Relaxed structures: Mg4La2PtCu

In Mg4La2PtCu, a fraction x of the La atoms was replaced by Ce. Every composition used one cell of 8 atoms with 2 of these sites, and the atoms and the lattice relaxed.

Mg4La2PtCu (Amm2), relaxed in LDA (our DFT code):
{"group": "Amm2", "cell": {"a": 8.063, "b": 4.29, "c": 10.135}, "sites": [["Cu", "2b", 0.5, 0, 0.8313], ["La", "2a", 0, 0, 0.0006], ["La", "2b", 0.5, 0, 0.1188], ["Mg", "4c", 0.1955, 0, 0.7146], ["Mg", "4c", 0.3054, 0, 0.4084], ["Pt", "2a", 0, 0, 0.286]]}

Mg4La2PtCu (Amm2), relaxed in OFR2 (VASP):
{"group": "Amm2", "cell": {"a": 8.164, "b": 4.348, "c": 10.261}, "sites": [["Cu", "2b", 0.5, 0, 0.8299], ["La", "2a", 0, 0, 0.002], ["La", "2b", 0.5, 0, 0.1174], ["Mg", "4c", 0.1943, 0, 0.7161], ["Mg", "4c", 0.3049, 0, 0.4071], ["Pt", "2a", 0, 0, 0.2869]]}

Mg4LaCePtCu (Amm2), spin-polarized, relaxed in LDA (our DFT code):
{"group": "Amm2", "cell": {"a": 8.082, "b": 4.249, "c": 9.96}, "sites": [["Ce", "2a", 0, 0, 0.0001], ["Cu", "2b", 0.5, 0, 0.8303], ["La", "2b", 0.5, 0, 0.1185], ["Mg", "4c", 0.1939, 0, 0.7125], ["Mg", "4c", 0.3032, 0, 0.4102], ["Pt", "2a", 0, 0, 0.2884]]}

Mg4Ce2PtCu (Amm2), spin-polarized, relaxed in LDA (our DFT code):
{"group": "Amm2", "cell": {"a": 8.072, "b": 4.185, "c": 9.893}, "sites": [["Ce", "2a", 0, 0, 0.0001], ["Ce", "2b", 0.5, 0, 0.1191], ["Cu", "2b", 0.5, 0, 0.8279], ["Mg", "4c", 0.1967, 0, 0.7108], ["Mg", "4c", 0.3059, 0, 0.412], ["Pt", "2a", 0, 0, 0.2902]]}
